Relaxed structures: GaAlAsSb

In strained GaAlAsSb, one Sb atom in 8 was replaced by Ge, Sn or Te. All runs used one cell of 32 atoms, in which the atoms and the lattice normal to the strained plane relaxed.

GaAlAsSb (Pmm2), under -3% of biaxial strain in the (001) plane ({001} on the underlying tetragonal axes), relaxed in PBE (VASP):
{"group": "Pmm2", "cell": {"a": 4.103, "b": 4.11, "c": 6.144}, "sites": [["Al", "1a", 0, 0, 0.9814], ["As", "1c", 0.5, 0, 0.751], ["Ga", "1d", 0.5, 0.5, 0.5172], ["Sb", "1b", 0, 0.5, 0.2504]]}

Ge substituting for Sb in GaAlAsSb (Pmm2), under -3% of biaxial strain in the (001) plane ({001} on the underlying tetragonal axes), 1 in 8, relaxed in PBE (VASP):
{"group": "Fmm2", "cell": {"a": 16.413, "b": 16.442, "c": 12.219}, "sites": [["Al", "8c", 0, 0.1173, 0.3733], ["Al", "8c", 0, 0.1256, 0.8644], ["Al", "16e", 0.2493, 0.1242, 0.8643], ["As", "16e", 0.1238, 0.1246, 0.2527], ["As", "16e", 0.1245, 0.1234, 0.7483], ["Ga", "8d", 0.1156, 0, 0.6246], ["Ga", "8d", 0.1258, 0, 0.1352], ["Ga", "16e", 0.1243, 0.2497, 0.1352], ["Ge", "4a", 0, 0, 0.4988], ["Sb", "4a", 0, 0, 0.0005], ["Sb", "8b", 0.25, 0.25, 0.0004], ["Sb", "8c", 0, 0.2488, 0.4997], ["Sb", "8d", 0.2485, 0, 0.5015]]}

Sn substituting for Sb in GaAlAsSb (Pmm2), under -3% of biaxial strain in the (001) plane ({001} on the underlying tetragonal axes), 1 in 8, spin-polarized, relaxed in PBE (VASP):
{"group": "Fmm2", "cell": {"a": 16.413, "b": 16.442, "c": 12.345}, "sites": [["Al", "8c", 0, 0.1234, 0.3629], ["Al", "8c", 0, 0.126, 0.8655], ["Al", "16e", 0.2494, 0.1248, 0.3663], ["As", "16e", 0.1253, 0.1256, 0.2492], ["As", "16e", 0.1256, 0.125, 0.7519], ["Ga", "8d", 0.1211, 0, 0.6349], ["Ga", "8d", 0.1258, 0, 0.1336], ["Ga", "16e", 0.1254, 0.2491, 0.6335], ["Sb", "4a", 0, 0, 0.0002], ["Sb", "8b", 0.25, 0.25, 0.5], ["Sb", "8c", 0, 0.2484, 0.5007], ["Sb", "8d", 0.2481, 0, 0.5011], ["Sn", "4a", 0, 0, 0.499]]}

Te substituting for Sb in GaAlAsSb (Pmm2), under -3% of biaxial strain in the (001) plane ({001} on the underlying tetragonal axes), 1 in 8, relaxed in PBE (VASP):
{"group": "Fmm2", "cell": {"a": 16.413, "b": 16.442, "c": 12.387}, "sites": [["Al", "8c", 0, 0.1257, 0.8668], ["Al", "8c", 0, 0.1271, 0.3618], ["Al", "16e", 0.2498, 0.1257, 0.3657], ["As", "16e", 0.1245, 0.1264, 0.7514], ["As", "16e", 0.1255, 0.1243, 0.2499], ["Ga", "8d", 0.1254, 0, 0.133], ["Ga", "8d", 0.1304, 0, 0.6396], ["Ga", "16e", 0.1251, 0.2496, 0.1337], ["Sb", "4a", 0, 0, 0.9997], ["Sb", "8b", 0.25, 0.25, 0.0001], ["Sb", "8c", 0, 0.2488, 0.5003], ["Sb", "8d", 0.2499, 0, 0.4978], ["Te", "4a", 0, 0, 0.4987]]}
